Trigonal NaPt4Sb2 from first principles

NaPt4Sb2 was derived from NaCu4Sb2 (R-3m) by replacing Cu by Pt.

Method
Structure relaxed by r2SCAN in a DFT program. Relaxed separately: PBE and the machine-learned potential PET-OMAD-S.

Computing times, on virtual CPUs of a shared Intel Xeon (Granite Rapids) server
Method | k-points | One run
r2SCAN | 10×10×10 | 5.1 min on 1 CPU
PBE | 10×10×10 | 3.5 min on 1 CPU
r2SCAN (second run) | 10×10×10 | 2.3 min on 1 CPU
PET-OMAD-S | n/a | under 1 s on 1 CPU
One run is the wall time to compute the 7-atom cell from scratch, at fixed geometry with those k-points, plus any analysis of its bands, orbitals and charges, which differs between methods.

A machine-learned potential finds that this structure, once disturbed, distorts and gains at least 12 meV per atom. The density of states is a broadened average over interpolated bands, and can be 20% or more from the value at the Fermi level itself.

Structure
The crystal is trigonal (R-3m). Its primitive cell in POSCAR format:
NaPt4Sb2
1.0
-4.4663 0 0
2.2332 -3.8679 0
2.2332 1.2893 8.0969
Na Pt Sb
1 4 2
Direct
0 0 0
0.7175 0.8588 0.5763
0.2825 0.1412 0.4237
0.1492 0.5746 0.7238
0.8508 0.4254 0.2762
0.4994 0.7497 0.2491
0.5006 0.2503 0.7509

Properties
Property | r2SCAN | PBE | PET-OMAD-S
Formation energy (eV/atom) | −0.334 | −0.284 | −0.288
Volume per atom (Å³) | 19.98 | 20.43 | 19.49
Bulk modulus (GPa) | n/a | n/a | 65
Density of states at E_F (states/eV per atom) | 0.50 | 0.62 | n/a

It has no band gap in r2SCAN, and the states at the Fermi level are mainly Pt d and Sb p.

Stability
At 0 K, PET-OMAD-S finds no imaginary vibration in a supercell of 28 atoms.